Relaxed structures: CoGe

In CoGe, a fraction x of the Co atoms was replaced by Ir. Every composition used one cell of 16 atoms with 8 of these sites, and the atoms and the lattice relaxed.

Co7IrGe8 (R3), relaxed in PBEsol (VASP):
{"group": "R3", "cell": {"a": 6.532, "c": 15.977}, "sites": [["Co", "3a", 0, 0, 0.5565], ["Co", "9b", 0.0145, 0.2562, 0.8152], ["Co", "9b", 0.0207, 0.2607, 0.3147], ["Ge", "3a", 0, 0, 0.2099], ["Ge", "3a", 0, 0, 0.7056], ["Ge", "9b", 0.1019, 0.7124, 0.596], ["Ge", "9b", 0.1116, 0.7063, 0.098], ["Ir", "3a", 0, 0, 0.0563]]}

CoIrGe2 (P21), relaxed in r2SCAN (VASP):
{"group": "P2_1", "cell": {"a": 4.783, "b": 4.795, "c": 4.815, "beta": 90.58}, "sites": [["Co", "2a", 0.3675, 0.8708, 0.3837], ["Ge", "2a", 0.089, 0.5883, 0.653], ["Ge", "2a", 0.4109, 0.4133, 0.1872], ["Ir", "2a", 0.1306, 0.1276, 0.8717]]}

CoIr7Ge8 (R3), relaxed in PBEsol (VASP):
{"group": "R3", "cell": {"a": 6.838, "c": 16.769}, "sites": [["Co", "3a", 0, 0, 0.5425], ["Ge", "3a", 0, 0, 0.2046], ["Ge", "3a", 0, 0, 0.7036], ["Ge", "9b", 0.106, 0.7198, 0.5984], ["Ge", "9b", 0.1094, 0.7137, 0.1001], ["Ir", "3a", 0, 0, 0.0426], ["Ir", "9b", 0.0403, 0.273, 0.8193], ["Ir", "9b", 0.0538, 0.2773, 0.3177]]}
